Relaxed structures: Ba2PdAu6Si

Films of Ba2PdAu6Si were cut with (10-10) or (11-20) faces. Each has the bulk's composition, and bare surfaces. Indices refer to the conventional cell of the ordered crystal (R-3m). The in-plane lattice was held at the bulk's, and all atoms relaxed.

The (10-10) surface of Ba2PdAu6Si (R-3m), 7.6 Å film, relaxed in r2SCAN:
40
Lattice="6.6699 0 0 0 18.7547 0 0 0 20.3532" pbc="T T F"
Au 1.964 10.183 6.583
Au 4.706 10.183 6.583
Pd 3.335 12.451 7.233
Ba 3.335 7.173 7.436
Si 3.335 3.133 7.455
Au 0 17.431 7.453
Au 0 8.698 7.627
Ba 3.335 17.784 7.592
Au 1.97 14.529 8.138
Au 4.7 14.529 8.138
Au 1.46 4.35 8.33
Au 5.21 4.35 8.33
Ba 0 11.76 8.901
Pd 0 6.458 9.117
Au 3.335 10.645 9.142
Si 0 15.543 9.091
Ba 0 1.436 9.192
Au 3.335 1.814 9.475
Au 1.473 8.486 10.025
Au 5.197 8.486 10.025
Au 1.862 16.52 10.328
Au 4.808 16.52 10.328
Au 0 4.437 10.878
Ba 3.335 4.815 11.161
Au 0 14.362 11.211
Pd 3.335 18.549 11.236
Si 3.335 9.463 11.263
Ba 3.335 13.246 11.452
Au 1.875 1.902 12.023
Au 4.795 1.902 12.023
Au 1.365 10.478 12.215
Au 5.305 10.478 12.215
Au 3.335 16.308 12.726
Ba 0 7.222 12.761
Si 0 3.119 12.899
Au 3.335 7.575 12.9
Ba 0 17.833 12.917
Pd 0 12.555 13.121
Au 1.371 14.823 13.77
Au 5.299 14.823 13.77

The (10-10) surface of Ba2PdAu6Si (R-3m), 7.6 Å film, relaxed in PBEsol:
40
Lattice="6.6038 0 0 0 18.5858 0 0 0 20.3532" pbc="T T F"
Au 1.944 10.09 6.809
Au 4.66 10.09 6.809
Au 0 17.453 7.131
Si 3.302 3.079 7.319
Ba 3.302 7.076 7.463
Ba 3.302 17.717 7.539
Pd 3.302 12.29 7.665
Au 0 8.567 7.788
Au 1.952 14.463 8.259
Au 4.652 14.463 8.259
Au 1.432 4.127 8.383
Au 5.172 4.127 8.383
Si 0 15.713 8.848
Ba 0 11.654 9.041
Pd 0 6.246 9.119
Ba 0 1.24 9.313
Au 3.302 10.268 9.338
Au 3.302 1.937 9.45
Au 1.499 8.177 10.114
Au 5.105 8.177 10.114
Au 1.803 16.604 10.239
Au 4.801 16.604 10.239
Au 0 4.258 10.903
Ba 3.302 4.955 11.041
Au 0 14.513 11.015
Pd 3.302 18.535 11.234
Ba 3.302 13.127 11.312
Si 3.302 9.068 11.505
Au 1.87 2.069 11.97
Au 4.734 2.069 11.97
Au 1.35 10.318 12.094
Au 5.253 10.318 12.094
Au 3.302 16.214 12.566
Pd 0 12.491 12.688
Ba 0 7.065 12.814
Ba 0 17.705 12.891
Si 0 3.116 13.034
Au 3.302 7.328 13.223
Au 1.358 14.691 13.544
Au 5.245 14.691 13.544

The (11-20) surface of Ba2PdAu6Si (R-3m), 9.9 Å film, relaxed in r2SCAN:
30
Lattice="9.9197 0.0039 0 -0.9528 7.2804 0 0 0 22.4342" pbc="T T F"
Au 5.263 1.312 6.574
Au 3.704 5.972 6.574
Au 7.132 3.097 7.687
Au 1.835 4.187 7.687
Pd 4.483 3.642 7.799
Ba 2.356 0.608 7.949
Si -0.476 3.64 7.927
Ba 6.611 6.676 7.949
Au 5.22 1.675 9.431
Au 3.747 5.609 9.431
Au 9.218 2.045 9.687
Au -0.251 5.239 9.687
Pd 0 0 11.217
Si 4.96 0.002 11.217
Au 7.328 0.527 11.217
Ba 2.249 3.18 11.217
Ba 6.718 4.104 11.217
Au 1.639 6.757 11.217
Au 9.218 2.045 12.747
Au -0.251 5.239 12.747
Au 5.22 1.675 13.003
Au 3.747 5.609 13.003
Ba 2.356 0.608 14.485
Si -0.476 3.64 14.507
Ba 6.611 6.676 14.485
Pd 4.483 3.642 14.635
Au 7.132 3.097 14.747
Au 1.835 4.187 14.747
Au 5.263 1.312 15.86
Au 3.704 5.972 15.86

The (11-20) surface of Ba2PdAu6Si (R-3m), 9.9 Å film, relaxed in PBEsol:
30
Lattice="9.8249 -0.0006 0 -0.9469 7.2126 0 0 0 22.4342" pbc="T T F"
Au 5.208 1.294 6.639
Au 3.67 5.918 6.639
Au 7.057 3.036 7.793
Pd 4.439 3.606 7.838
Au 1.821 4.176 7.793
Si -0.473 3.606 7.911
Ba 2.327 0.584 8.019
Ba 6.551 6.628 8.019
Au 5.176 1.648 9.452
Au 3.702 5.564 9.452
Au 9.124 2.082 9.742
Au -0.246 5.13 9.742
Pd 0 0 11.217
Si 4.912 0 11.217
Au 7.258 0.56 11.217
Ba 2.259 3.123 11.217
Ba 6.619 4.089 11.217
Au 1.62 6.652 11.217
Au 9.124 2.082 12.692
Au -0.246 5.13 12.692
Au 5.176 1.648 12.983
Au 3.702 5.564 12.983
Ba 2.327 0.584 14.415
Ba 6.551 6.628 14.415
Si -0.473 3.606 14.524
Au 7.057 3.036 14.641
Pd 4.439 3.606 14.596
Au 1.821 4.176 14.641
Au 5.208 1.294 15.795
Au 3.67 5.918 15.795
